Relaxed structures: LaAs

In LaAs, every La atom was replaced by Y, Pr or Er. Each began in the structure of LaAs, and the atoms and the lattice relaxed within its symmetry.

PrAs (Fm-3m), spin-polarized, relaxed in PBEsol (VASP):
{"group": "Fm-3m", "cell": {"a": 5.917}, "sites": [["As", "4b", 0, 0, 0.5], ["Pr", "4a", 0, 0, 0]]}

YAs (Fm-3m), held on the lattice of LaAs, relaxed in PBEsol (VASP):
{"group": "Fm-3m", "cell": {"a": 6.111}, "sites": [["As", "4b", 0, 0, 0.5], ["Y", "4a", 0, 0, 0]]}
